Relaxed structures from a DFT study of interstitial K in SnO2 (P42/mnm)

They can include metastable forms and reference structures, such as a clean host or a free molecule. Learned potentials proposed many of the starting structures, and made any amorphous part.

A periodic cell (KO48Sn24, charge +1), relaxed in r2SCAN:
73
Lattice="9.5187 0 0 0 9.5187 0 0 0 9.6027" pbc="T T T"
O 8.068 3.312 0.007
O 6.205 6.23 0.008
K 2.376 0.013 0.665
O 4.103 1.158 1.59
Sn 7.111 2.417 1.621
Sn 2.43 2.619 1.62
O 5.684 3.851 1.587
O 0.971 4 1.634
O 3.786 5.545 1.632
O 8.591 5.692 1.586
Sn 2.326 6.924 1.621
Sn 7.165 7.125 1.621
O 0.652 8.386 1.591
O 8.539 0.942 1.652
O 5.736 8.601 1.654
O 1.511 1.429 3.084
O 3.241 8.117 3.084
Sn 4.769 0.046 3.205
O 6.249 1.469 3.241
O 8.064 3.323 3.201
Sn 4.806 4.753 3.227
Sn 9.468 4.794 3.227
O 6.211 6.221 3.201
O 8.024 8.076 3.241
Sn 9.504 9.496 3.204
O 3.316 3.344 3.276
O 1.439 6.202 3.277
O 3.786 0.916 4.791
O 8.639 0.935 4.813
Sn 2.331 2.357 4.789
Sn 7.176 2.378 4.816
O 0.899 3.826 4.793
O 5.714 3.838 4.808
O 3.856 5.721 4.795
O 8.56 5.707 4.809
Sn 2.423 7.189 4.79
Sn 7.099 7.167 4.816
O 0.967 8.63 4.791
O 5.635 8.609 4.812
Sn 4.721 0.059 6.408
O 1.458 1.443 6.413
O 6.173 1.508 6.405
O 3.316 3.255 6.383
O 8.085 3.335 6.39
Sn 4.747 4.73 6.382
Sn 0.007 4.813 6.382
O 6.189 6.208 6.389
O 1.437 6.291 6.384
O 8.099 8.037 6.406
O 3.294 8.105 6.414
Sn 0.035 9.484 6.409
O 8.539 0.935 7.916
O 5.735 8.606 7.916
Sn 2.345 2.422 7.994
Sn 7.153 2.445 7.971
O 0.95 3.92 7.952
O 5.697 3.857 8.001
O 3.807 5.627 7.952
O 8.576 5.683 8.001
Sn 2.41 7.124 7.994
Sn 7.12 7.095 7.971
O 3.791 0.867 8.118
O 0.966 8.68 8.119
Sn 9.261 0.078 9.582
O 6.357 1.432 9.572
O 1.178 1.795 9.602
O 3.318 3.348 9.558
Sn 9.502 4.741 9.579
Sn 4.772 4.8 9.579
O 1.435 6.199 9.559
O 3.578 7.752 9.601
O 7.918 8.109 9.571
Sn 5.013 9.464 9.583

A periodic cell (KO48Sn24, charge +1), relaxed in r2SCAN:
73
Lattice="9.5187 0 0 0 9.5187 0 0 0 9.6027" pbc="T T T"
Sn 4.713 0.022 0.005
O 6.189 1.452 0.02
O 3.325 3.29 0.02
Sn 4.803 4.719 0.006
O 6.251 6.173 0.001
O 3.263 8.088 0.002
O 8.681 0.949 1.547
O 0.831 3.791 1.548
O 3.831 5.737 1.514
O 5.684 8.524 1.514
Sn 7.191 2.344 1.585
Sn 2.324 2.398 1.587
O 8.601 5.684 1.605
Sn 2.318 7.12 1.57
Sn 7.195 7.14 1.571
O 0.912 8.577 1.604
O 3.886 0.93 1.704
O 5.63 3.812 1.705
O 6.571 1.135 3.196
O 1.434 1.432 3.171
O 8.078 3.309 3.171
O 2.94 3.604 3.196
Sn 0.028 4.754 3.186
Sn 4.681 5.031 3.188
O 1.448 6.202 3.207
O 6.18 6.355 3.181
O 3.334 7.905 3.181
O 8.065 8.059 3.207
Sn 4.832 9.229 3.188
Sn 9.486 9.506 3.186
K 4.756 2.373 3.626
O 3.671 0.705 4.775
O 8.736 0.967 4.841
Sn 2.188 2.338 4.825
Sn 7.325 2.406 4.826
O 0.779 3.779 4.842
O 5.844 4.038 4.777
O 8.593 5.673 4.787
Sn 2.337 7.148 4.827
Sn 7.175 7.112 4.827
O 0.919 8.587 4.788
O 3.823 5.736 4.865
O 5.69 8.526 4.866
O 6.176 1.491 6.307
O 3.336 3.252 6.306
Sn 4.793 4.751 6.402
Sn 9.487 4.791 6.427
O 1.439 6.202 6.408
O 6.221 6.227 6.431
O 3.292 8.034 6.431
O 8.075 8.059 6.407
Sn 0.024 9.472 6.427
Sn 4.72 9.51 6.403
O 1.446 1.431 6.467
O 8.07 3.31 6.468
O 8.575 0.897 7.996
O 3.854 0.962 7.996
Sn 7.103 2.326 7.995
Sn 2.411 2.418 7.995
O 0.937 3.845 7.996
O 5.659 3.781 7.995
O 3.839 5.633 8.009
O 8.575 5.704 8.007
Sn 2.396 7.095 8.012
Sn 7.118 7.166 8.012
O 0.939 8.557 8.005
O 5.674 8.627 8.009
O 1.509 1.43 9.579
O 8.006 3.313 9.578
Sn 9.475 4.75 9.58
O 1.432 6.187 9.589
O 8.083 8.073 9.589
Sn 0.041 9.511 9.578

A periodic cell (KO48Sn24, charge +1), relaxed in r2SCAN:
73
Lattice="9.5187 0 0 0 9.5187 0 0 0 9.6027" pbc="T T T"
O 1.124 1.845 -0.001
O 8.081 3.314 0.001
O 6.224 6.211 0.001
O 3.658 7.678 -0.001
K 2.395 0.005 0.054
O 3.953 0.982 1.538
O 0.832 8.549 1.537
Sn 7.141 2.44 1.629
Sn 2.397 2.51 1.622
O 5.691 3.847 1.587
O 0.99 3.968 1.647
O 3.79 5.556 1.647
O 8.611 5.682 1.587
Sn 2.386 7.018 1.62
Sn 7.162 7.09 1.628
O 8.533 0.934 1.681
O 5.767 8.593 1.68
O 1.487 1.44 3.142
O 3.297 8.088 3.142
Sn 4.755 0.042 3.199
O 6.212 1.493 3.215
O 3.337 3.278 3.247
O 8.085 3.326 3.21
Sn 4.791 4.731 3.225
Sn 9.512 4.798 3.225
O 1.448 6.25 3.246
O 6.217 6.203 3.21
O 8.09 8.036 3.215
Sn 0.028 9.487 3.199
O 3.793 0.896 4.8
O 8.643 0.918 4.802
Sn 2.345 2.35 4.801
Sn 7.183 2.366 4.802
O 0.922 3.83 4.8
O 5.725 3.829 4.801
O 3.863 5.698 4.8
O 8.577 5.698 4.802
Sn 2.439 7.178 4.8
Sn 7.119 7.161 4.802
O 0.991 8.632 4.799
O 5.661 8.612 4.802
Sn 4.752 0.044 6.404
O 6.205 1.498 6.392
O 3.338 3.268 6.362
O 8.088 3.326 6.391
Sn 4.785 4.728 6.378
Sn -0.001 4.8 6.378
O 6.215 6.201 6.39
O 1.446 6.26 6.361
O 8.098 8.031 6.391
O 3.303 8.086 6.45
Sn 0.033 9.483 6.403
O 1.481 1.441 6.45
O 8.532 0.931 7.917
O 5.768 8.594 7.918
Sn 7.146 2.443 7.973
Sn 2.388 2.49 7.982
O 5.693 3.848 8.014
O 0.99 3.962 7.954
O 3.794 5.566 7.954
O 8.609 5.679 8.014
Sn 2.395 7.037 7.982
Sn 7.157 7.086 7.973
O 3.92 0.948 8.075
O 0.864 8.579 8.076
Sn 9.226 0.098 9.6
O 6.379 1.428 9.599
O 3.331 3.312 9.598
Sn 0.018 4.731 9.6
Sn 4.765 4.798 9.6
O 1.451 6.215 9.598
O 7.921 8.103 9.599
Sn 5.08 9.432 9.6

A periodic cell (KO96Sn48, charge +1), relaxed in r2SCAN:
145
Lattice="-9.5187 -9.5187 0 9.5187 -9.5187 0 0 -9.5187 9.6027" pbc="T T T"
O 3.309 -10.983 0.001
O 1.449 -8.054 0.001
O -1.457 -6.203 0.01
O -3.303 -3.316 0.01
K -7.14 -9.519 0.668
O -0.98 -18.112 1.646
Sn -2.401 -16.634 1.604
Sn 2.417 -16.434 1.622
O -3.826 -15.194 1.587
O 0.939 -15.088 1.632
O -5.699 -13.467 1.632
O -0.934 -13.362 1.587
O 3.813 -13.382 1.601
Sn -7.177 -12.122 1.622
Sn -2.359 -11.922 1.604
Sn 2.371 -11.901 1.597
Sn 7.136 -11.905 1.615
O -8.853 -10.662 1.595
O -3.781 -10.444 1.647
O 0.917 -10.447 1.596
O 5.681 -10.45 1.603
O -0.922 -8.588 1.603
O 3.842 -8.591 1.596
O -5.426 -8.375 1.595
Sn -2.377 -7.133 1.615
Sn 2.387 -7.137 1.598
O -3.841 -5.69 1.602
O 0.945 -5.656 1.601
O -0.92 -3.829 1.602
O 1.517 -17.624 3.094
O -6.278 -10.932 3.094
O -1.511 -20.476 3.23
Sn -0.016 -19.072 3.202
O -3.319 -17.569 3.206
O -6.204 -15.753 3.211
O -1.458 -15.722 3.201
Sn -4.731 -14.318 3.22
Sn 4.777 -14.261 3.207
Sn -0.029 -14.238 3.22
O -3.301 -12.835 3.201
O 1.443 -12.802 3.212
O 6.209 -12.821 3.203
O -1.442 -10.987 3.206
O 3.309 -10.975 3.191
Sn -4.745 -9.485 3.202
Sn 0 -9.52 3.2
Sn 4.758 -9.518 3.2
O -3.25 -8.079 3.23
O 1.449 -8.063 3.191
O -1.451 -6.216 3.203
Sn -0.018 -4.776 3.207
O 3.303 -15.685 3.263
O -8.063 -12.871 3.263
O -3.857 -19.953 4.817
O 0.948 -19.945 4.791
O -0.901 -18.108 4.795
O 3.81 -18.129 4.791
Sn -2.373 -16.67 4.798
Sn 2.349 -16.685 4.798
O -3.828 -15.215 4.821
O 0.912 -15.212 4.79
O 5.701 -15.206 4.79
O 8.575 -13.35 4.79
O -5.672 -13.344 4.79
O -0.932 -13.341 4.821
O 3.846 -13.339 4.805
Sn -7.11 -11.871 4.798
Sn -2.387 -11.886 4.798
Sn 2.394 -11.892 4.795
Sn 7.111 -11.896 4.815
O -3.859 -10.448 4.795
O 0.941 -10.442 4.802
O -0.904 -8.603 4.817
O 3.817 -8.595 4.802
Sn -2.353 -7.141 4.815
Sn 2.365 -7.145 4.795
O 0.912 -5.698 4.805
Sn -0.002 -23.767 6.38
O 1.457 -22.315 6.382
O -1.434 -20.511 6.393
O 3.308 -20.481 6.4
Sn 0.005 -19.05 6.407
Sn -4.788 -19.005 6.404
Sn 4.753 -19.024 6.406
O -3.316 -17.566 6.412
O 1.45 -17.593 6.4
O 6.192 -17.563 6.393
O -6.203 -15.76 6.403
O 3.301 -15.76 6.382
O -1.441 -15.728 6.38
O 8.068 -15.719 6.406
Sn -4.771 -14.283 6.404
Sn 0.011 -14.273 6.404
Sn 4.76 -14.308 6.38
O -3.319 -12.828 6.38
O 1.443 -12.795 6.403
O 6.209 -12.837 6.407
O -1.444 -10.99 6.413
O 3.293 -10.956 6.414
Sn 0.027 -9.55 6.404
O 1.465 -8.08 6.414
O -3.767 -19.953 7.929
O 8.526 -18.121 7.929
O 0.952 -24.646 7.962
O -0.925 -22.877 7.999
O 3.839 -22.867 7.997
Sn -2.359 -21.442 7.991
Sn 2.378 -21.417 8
O 0.925 -19.965 8.008
O 5.668 -19.972 7.99
O -0.909 -18.103 7.99
O 3.834 -18.11 8.008
Sn 2.38 -16.658 8
Sn -7.174 -16.627 7.995
Sn -2.339 -16.627 7.981
Sn 7.117 -16.632 7.991
O -3.823 -15.2 7.999
O 0.92 -15.208 7.997
O 5.683 -15.198 7.999
O -0.937 -13.356 7.999
O 3.807 -13.428 7.962
Sn -2.421 -11.929 7.981
Sn 2.413 -11.928 7.995
O -5.724 -18.184 8.113
O 0.963 -10.371 8.113
O 1.179 -26.789 9.596
O -1.448 -25.261 9.598
Sn 0 -23.803 9.588
O -3.312 -22.333 9.598
O 1.446 -22.337 9.597
O -5.939 -20.803 9.596
O -1.483 -20.473 9.598
O 7.954 -20.49 9.575
Sn -4.501 -19.09 9.583
Sn -0.003 -19.03 9.601
Sn 4.761 -19.044 9.601
Sn 9.259 -18.984 9.583
O -3.195 -17.585 9.575
O 6.242 -17.602 9.598
O -6.211 -15.697 9.566
O 3.313 -15.737 9.597
Sn -4.741 -14.264 9.597
Sn -0.019 -14.292 9.597
Sn 4.758 -14.271 9.588
O 1.451 -12.858 9.566

A periodic cell (KO96Sn48, charge +1), relaxed in r2SCAN:
145
Lattice="-9.5187 -9.5187 0 9.5187 -9.5187 0 0 -9.5187 9.6027" pbc="T T T"
Sn 0.005 -19.029 -0.001
Sn -4.746 -14.284 0.003
O 1.441 -12.827 -0.001
O -6.228 -10.967 0.008
Sn -4.79 -9.495 -0.001
Sn 4.747 -9.513 0.003
O -3.317 -8.056 0.016
O -6.201 -6.224 0.015
Sn -4.726 -4.784 -0.001
Sn -0.004 -4.768 0
O -3.289 -3.311 0.007
O 3.843 -13.276 1.522
O -3.842 -10.522 1.522
O -0.923 -18.114 1.595
Sn -2.378 -16.655 1.596
Sn 2.328 -16.627 1.587
O -3.83 -15.202 1.605
O 0.839 -15.235 1.554
O -5.692 -13.368 1.589
O -0.916 -13.356 1.599
Sn -7.168 -11.939 1.579
Sn -2.348 -11.925 1.586
Sn 2.349 -11.873 1.586
Sn 7.169 -11.858 1.579
O -8.593 -10.453 1.597
O 0.917 -10.443 1.599
O 5.692 -10.43 1.589
O -0.837 -8.563 1.554
O 3.831 -8.595 1.605
Sn -2.326 -7.171 1.587
Sn 2.379 -7.142 1.597
O 0.924 -5.683 1.596
O -0.925 -3.826 1.597
O -5.627 -8.579 1.697
O -3.89 -5.7 1.697
O -1.439 -20.49 3.205
Sn -0.007 -19.052 3.195
O -3.295 -17.587 3.198
O 1.434 -17.587 3.174
O -6.223 -15.729 3.199
O -1.458 -15.725 3.195
O 2.959 -15.421 3.189
Sn -4.764 -14.278 3.198
Sn 0.014 -14.284 3.188
Sn 4.697 -13.994 3.184
O -8.078 -12.825 3.206
O -3.324 -12.794 3.195
O 1.462 -12.827 3.196
O 6.22 -12.716 3.18
O -6.219 -11.081 3.18
O -1.462 -10.971 3.196
O 3.324 -11.003 3.196
Sn -4.695 -9.803 3.184
Sn -0.012 -9.514 3.187
Sn 4.765 -9.519 3.198
O -2.958 -8.377 3.189
O 1.459 -8.072 3.195
O -1.433 -6.211 3.174
Sn 0.007 -4.745 3.195
K 4.76 -16.658 3.626
Sn -2.367 -21.399 4.815
Sn 2.368 -21.435 4.815
O -3.829 -19.955 4.803
O 0.932 -19.961 4.801
O 3.678 -18.313 4.78
O -0.901 -18.097 4.799
Sn -2.376 -16.651 4.796
Sn 2.195 -16.678 4.821
O -3.83 -15.197 4.795
O 0.813 -15.223 4.837
O 5.842 -15.002 4.781
O -5.689 -13.361 4.803
O 8.587 -13.354 4.801
O -0.914 -13.349 4.787
Sn -2.35 -11.924 4.806
Sn 2.351 -11.873 4.807
O 0.914 -10.448 4.786
O -0.813 -8.574 4.836
O 3.831 -8.6 4.795
Sn -2.194 -7.119 4.822
Sn 2.377 -7.146 4.796
O 0.901 -5.7 4.799
O 3.834 -13.287 4.855
O -3.834 -10.51 4.855
O 6.181 -17.535 6.314
O 3.339 -15.781 6.314
Sn 0.012 -23.784 6.405
O 1.455 -22.35 6.407
O -1.454 -20.484 6.407
O 3.313 -20.534 6.418
Sn -0.011 -19.05 6.405
Sn -4.762 -19.034 6.398
Sn 4.727 -19.043 6.402
O -3.304 -17.587 6.391
O 1.421 -17.583 6.448
O -6.214 -15.728 6.391
O -1.477 -15.724 6.411
O 8.098 -15.733 6.448
Sn -4.756 -14.281 6.398
Sn -0.039 -14.253 6.421
Sn 4.792 -14.272 6.402
O -3.287 -12.842 6.407
O 1.442 -12.82 6.402
O 6.206 -12.782 6.417
O -1.442 -10.977 6.402
O 3.288 -10.955 6.406
Sn 0.038 -9.543 6.42
O 1.476 -8.073 6.411
O 0.934 -24.713 8.003
O -0.931 -22.858 7.987
O 3.845 -22.891 8.014
Sn -2.385 -21.395 8.01
Sn 2.386 -21.44 8.011
O 0.932 -19.977 7.986
O -3.844 -19.944 8.013
O 5.686 -19.941 7.995
O -5.68 -18.094 8.002
O -0.934 -18.122 8.003
O 3.847 -18.093 7.993
O 8.588 -18.123 7.992
Sn -2.387 -16.674 7.994
Sn 7.117 -16.684 8
Sn -7.131 -16.642 7.994
Sn 2.403 -16.632 8
O -3.837 -15.222 8.002
O 0.932 -15.192 7.992
O 5.673 -15.223 7.993
O 3.834 -13.374 7.995
O -0.936 -13.346 8.02
Sn -2.392 -11.89 7.997
Sn 2.392 -11.906 7.997
O 0.937 -10.451 8.02
O -1.48 -25.253 9.583
Sn -0.032 -23.792 9.578
O -3.283 -22.365 9.592
O -1.439 -20.49 9.601
O 3.284 -20.47 9.592
Sn 0.033 -19.043 9.578
O -8.041 -17.594 9.596
O 1.481 -17.582 9.583
O 6.205 -17.587 9.602
O -1.476 -15.721 9.596
O 3.314 -15.728 9.602
O 1.45 -12.837 9.582
O -1.449 -10.959 9.582

A periodic cell (KO96Sn48, charge +1), relaxed in r2SCAN:
145
Lattice="-9.5187 -9.5187 0 9.5187 -9.5187 0 0 -9.5187 9.6027" pbc="T T T"
O -1.456 -15.736 0
O -3.302 -12.818 0
O 1.448 -12.822 -0.001
O 3.314 -10.985 0
O -1.503 -10.942 0
Sn -0.009 -9.509 0
Sn 4.769 -9.525 0
O 1.446 -8.051 0
O 6.262 -8.092 0
O -1.449 -6.198 0.001
O 3.311 -6.214 0
Sn -4.75 -4.756 0
Sn -0.008 -4.761 0
O -3.309 -3.319 0.001
K -7.137 -9.518 0.055
Sn -2.41 -16.622 1.612
Sn 2.373 -16.536 1.621
O -3.838 -15.192 1.591
O 0.954 -15.098 1.645
O -5.714 -13.456 1.646
O -0.921 -13.362 1.592
O 3.823 -13.371 1.602
Sn -7.131 -12.018 1.621
Sn -2.349 -11.931 1.612
Sn 2.375 -11.901 1.599
Sn 7.113 -11.922 1.619
O -8.686 -10.491 1.552
O 5.68 -10.451 1.613
O 0.918 -10.448 1.591
O -0.92 -8.584 1.613
O 3.842 -8.588 1.592
O -5.591 -8.544 1.552
Sn -2.353 -7.112 1.619
Sn 2.385 -7.135 1.599
O -3.835 -5.689 1.601
O 0.936 -5.665 1.602
O -0.924 -3.828 1.601
O -1.001 -18.112 1.672
O -3.758 -10.442 1.671
O -1.467 -20.499 3.205
Sn 0.01 -19.067 3.203
O -3.33 -17.558 3.211
O 1.477 -17.599 3.153
O -6.207 -15.758 3.216
O -1.457 -15.716 3.203
O 3.312 -15.729 3.229
Sn -4.744 -14.313 3.224
Sn 4.761 -14.276 3.203
Sn -0.015 -14.241 3.224
O -8.071 -12.826 3.229
O -3.302 -12.839 3.203
O 1.448 -12.796 3.216
O 6.203 -12.827 3.213
O -6.236 -10.955 3.153
O -1.43 -10.996 3.211
O 3.31 -10.969 3.194
Sn -4.769 -9.487 3.203
Sn 0.005 -9.526 3.199
Sn 4.755 -9.51 3.199
O -3.291 -8.055 3.205
O 1.45 -8.067 3.194
O -1.443 -6.208 3.214
Sn -0.001 -4.76 3.203
O -3.849 -19.953 4.811
O 0.948 -19.95 4.797
O -0.909 -18.117 4.794
O 3.812 -18.123 4.797
Sn -2.365 -16.666 4.797
Sn 2.357 -16.672 4.806
O -3.822 -15.21 4.819
O 0.918 -15.206 4.798
O 5.697 -15.209 4.785
O -5.676 -13.348 4.798
O -0.936 -13.344 4.819
O 3.842 -13.348 4.804
O 8.581 -13.345 4.785
Sn -7.115 -11.882 4.806
Sn -2.393 -11.889 4.797
Sn 2.402 -11.884 4.796
Sn 7.123 -11.89 4.807
O -3.849 -10.436 4.794
O 0.948 -10.433 4.805
O -0.909 -8.601 4.811
O 3.812 -8.603 4.805
Sn 2.358 -7.151 4.796
Sn -2.363 -7.146 4.807
O 0.918 -5.688 4.804
Sn -0.013 -23.761 6.378
O 1.45 -22.314 6.386
O -1.429 -20.515 6.391
O 3.31 -20.486 6.408
Sn -4.773 -19.005 6.401
Sn 0.005 -19.046 6.405
Sn 4.755 -19.027 6.405
O -3.298 -17.57 6.402
O 1.45 -17.587 6.408
O 6.189 -17.558 6.391
O 3.311 -15.759 6.386
O -6.205 -15.737 6.38
O -1.442 -15.726 6.388
O 8.063 -15.715 6.4
Sn -4.76 -14.278 6.401
Sn 0.002 -14.276 6.401
Sn 4.772 -14.312 6.378
O -3.317 -12.828 6.388
O 1.446 -12.818 6.38
O 6.216 -12.839 6.4
O -1.461 -10.984 6.402
O 3.288 -10.958 6.441
Sn 0.014 -9.549 6.401
O 1.472 -8.077 6.441
O -3.756 -19.96 7.929
O 8.516 -18.113 7.928
O 0.956 -24.62 7.957
O -0.92 -22.88 8.01
O 3.826 -22.887 8
Sn -2.349 -21.45 7.99
Sn 2.376 -21.419 8.003
O 0.919 -19.967 8.011
O 5.679 -19.97 7.989
O -0.919 -18.102 7.989
O 3.841 -18.106 8.011
Sn 2.384 -16.654 8.003
Sn -7.154 -16.554 7.984
Sn -2.349 -16.628 7.983
Sn 7.109 -16.622 7.99
O -3.833 -15.206 8.002
O 0.934 -15.186 8
O 5.68 -15.192 8.01
O 3.804 -13.454 7.956
O -0.925 -13.348 8.002
Sn 2.394 -12.001 7.983
Sn -2.409 -11.925 7.984
O -5.622 -18.094 8.063
O 0.863 -10.46 8.062
O 1.114 -26.73 9.601
O 3.307 -25.242 9.599
Sn -4.769 -23.775 9.601
Sn 0.01 -23.816 9.601
O -5.873 -20.863 9.601
O 7.961 -20.5 9.6
Sn -4.457 -19.11 9.601
Sn 9.218 -18.961 9.601
O -3.201 -17.572 9.6
O 1.453 -12.831 9.599

A periodic cell (KO48Sn24, charge +1), relaxed in HSE06:
73
Lattice="9.5187 0 0 0 9.5187 0 0 0 9.6027" pbc="T T T"
O 8.066 3.319 0.004
O 6.207 6.226 0.004
K 2.377 0.013 0.663
O 8.546 0.942 1.64
O 4.094 1.14 1.595
Sn 7.121 2.422 1.621
Sn 2.418 2.619 1.623
O 5.684 3.849 1.592
O 0.956 3.992 1.631
O 3.799 5.552 1.631
O 8.589 5.695 1.592
Sn 2.337 6.925 1.623
Sn 7.152 7.122 1.621
O 0.66 8.404 1.596
O 5.727 8.603 1.64
O 1.51 1.442 3.093
O 3.246 8.102 3.093
Sn 4.771 0.046 3.201
O 6.256 1.47 3.233
O 8.061 3.323 3.204
Sn 4.803 4.753 3.229
Sn 9.47 4.791 3.229
O 6.212 6.221 3.204
O 8.018 8.074 3.233
Sn 9.503 9.499 3.201
O 3.307 3.344 3.268
O 1.448 6.199 3.268
O 3.799 0.916 4.792
O 8.637 0.931 4.807
Sn 2.337 2.358 4.793
Sn 7.168 2.377 4.813
O 0.899 3.827 4.796
O 5.702 3.839 4.81
O 3.856 5.716 4.795
O 8.572 5.705 4.81
Sn 2.418 7.185 4.793
Sn 7.106 7.167 4.812
O 0.957 8.628 4.792
O 5.637 8.613 4.807
Sn 4.725 0.052 6.407
O 1.462 1.448 6.413
O 6.181 1.503 6.404
O 3.308 3.261 6.388
O 8.077 3.33 6.387
Sn 4.747 4.738 6.384
Sn 0.008 4.806 6.384
O 6.198 6.214 6.387
O 1.447 6.283 6.388
O 8.093 8.041 6.404
O 3.293 8.096 6.413
Sn 0.03 9.492 6.407
O 8.54 0.934 7.924
O 5.733 8.609 7.925
Sn 2.345 2.424 7.996
Sn 7.151 2.449 7.969
O 0.94 3.92 7.96
O 5.691 3.857 7.999
O 3.816 5.625 7.96
O 8.582 5.687 7.999
Sn 2.41 7.12 7.996
Sn 7.123 7.096 7.969
O 3.807 0.87 8.111
O 0.948 8.674 8.112
Sn 9.256 0.068 9.579
O 6.352 1.446 9.574
O 1.194 1.784 9.593
O 3.312 3.343 9.57
Sn 4.775 4.791 9.583
Sn 9.499 4.754 9.583
O 1.443 6.203 9.57
O 3.561 7.76 9.593
O 7.92 8.098 9.574
Sn 5.016 9.475 9.579

A periodic cell (KO48Sn24, net moment 1 μB), relaxed in HSE06:
73
Lattice="9.5187 0 0 0 9.5187 0 0 0 9.6027" pbc="T T T"
O 8.068 3.315 0.006
O 6.205 6.229 0.006
K 2.378 0.013 0.664
O 4.096 1.147 1.595
Sn 7.112 2.417 1.622
Sn 2.431 2.624 1.623
O 5.683 3.85 1.588
O 0.967 3.999 1.634
O 3.788 5.546 1.636
O 8.59 5.695 1.59
Sn 2.324 6.92 1.624
Sn 7.162 7.127 1.622
O 0.658 8.398 1.591
O 5.735 8.6 1.65
O 8.539 0.944 1.652
O 1.512 1.435 3.09
O 3.243 8.11 3.09
Sn 4.769 0.045 3.203
O 6.249 1.472 3.24
O 8.06 3.325 3.201
Sn 4.805 4.753 3.229
Sn 9.468 4.791 3.228
O 6.214 6.219 3.201
O 8.024 8.073 3.24
Sn 9.504 9.499 3.203
O 3.314 3.346 3.277
O 1.441 6.198 3.277
O 3.793 0.915 4.794
O 8.636 0.935 4.812
Sn 2.334 2.357 4.792
Sn 7.172 2.379 4.814
O 0.895 3.823 4.794
O 5.71 3.841 4.808
O 3.859 5.721 4.797
O 8.564 5.704 4.809
Sn 2.421 7.187 4.792
Sn 7.102 7.165 4.813
O 0.963 8.63 4.791
O 5.637 8.608 4.809
Sn 4.723 0.055 6.407
O 1.461 1.444 6.412
O 6.175 1.509 6.404
O 3.315 3.26 6.384
O 8.078 3.334 6.389
Sn 4.748 4.734 6.383
Sn 0.006 4.81 6.382
O 6.196 6.209 6.389
O 1.44 6.285 6.384
O 8.099 8.035 6.403
O 3.294 8.1 6.412
Sn 0.032 9.489 6.408
O 8.537 0.938 7.917
O 5.737 8.606 7.914
Sn 2.347 2.422 7.993
Sn 7.15 2.449 7.97
O 0.943 3.916 7.952
O 5.695 3.861 8.001
O 3.812 5.628 7.954
O 8.578 5.682 8.002
Sn 2.408 7.122 7.993
Sn 7.124 7.095 7.97
O 3.797 0.867 8.114
O 0.957 8.677 8.111
Sn 9.252 0.081 9.58
O 6.357 1.437 9.571
O 1.191 1.785 9.598
O 3.316 3.348 9.561
Sn 9.504 4.744 9.581
Sn 4.769 4.8 9.582
O 1.439 6.197 9.56
O 3.564 7.759 9.597
O 7.917 8.107 9.571
Sn 5.021 9.463 9.579

A periodic cell (KO48Sn24, charge +1), relaxed in DD-RSH-CAM:
73
Lattice="9.5187 0 0 0 9.5187 0 0 0 9.6027" pbc="T T T"
O 8.065 3.32 0
O 6.209 6.225 0
K 2.377 0.013 0.659
O 8.548 0.94 1.631
O 4.082 1.118 1.604
Sn 7.127 2.425 1.62
Sn 2.407 2.616 1.623
O 5.685 3.849 1.596
O 0.947 3.987 1.628
O 3.808 5.557 1.628
O 8.588 5.696 1.596
Sn 2.347 6.928 1.624
Sn 7.146 7.12 1.621
O 0.672 8.426 1.605
O 5.725 8.605 1.631
O 1.504 1.456 3.103
O 3.252 8.088 3.103
Sn 4.776 0.043 3.201
O 6.258 1.475 3.23
O 8.059 3.324 3.206
Sn 4.8 4.755 3.229
Sn 9.473 4.788 3.229
O 6.214 6.22 3.206
O 8.016 8.069 3.23
Sn 9.498 9.501 3.201
O 3.302 3.346 3.259
O 1.453 6.197 3.26
O 3.81 0.917 4.794
O 8.631 0.929 4.804
Sn 2.347 2.363 4.795
Sn 7.162 2.38 4.812
O 0.9 3.831 4.798
O 5.695 3.843 4.809
O 3.855 5.713 4.797
O 8.579 5.701 4.809
Sn 2.408 7.181 4.794
Sn 7.112 7.164 4.811
O 0.946 8.627 4.795
O 5.643 8.615 4.804
Sn 4.728 0.042 6.406
O 1.464 1.457 6.411
O 6.186 1.499 6.403
O 3.303 3.271 6.392
O 8.07 3.325 6.387
Sn 4.751 4.743 6.385
Sn 0.004 4.801 6.385
O 6.205 6.219 6.387
O 1.452 6.274 6.391
O 8.088 8.045 6.403
O 3.291 8.086 6.411
Sn 0.026 9.502 6.406
O 8.54 0.932 7.934
O 5.732 8.612 7.934
Sn 2.345 2.431 7.997
Sn 7.148 2.445 7.969
O 0.93 3.92 7.964
O 5.691 3.857 7.997
O 3.826 5.625 7.963
O 8.583 5.688 7.997
Sn 2.41 7.113 7.996
Sn 7.125 7.101 7.969
O 3.819 0.876 8.102
O 0.935 8.668 8.103
Sn 9.26 0.058 9.578
O 6.349 1.452 9.577
O 1.216 1.775 9.585
O 3.308 3.344 9.578
Sn 4.78 4.784 9.583
Sn 9.494 4.761 9.584
O 1.448 6.201 9.578
O 3.539 7.77 9.584
O 7.924 8.092 9.577
Sn 5.012 9.486 9.578
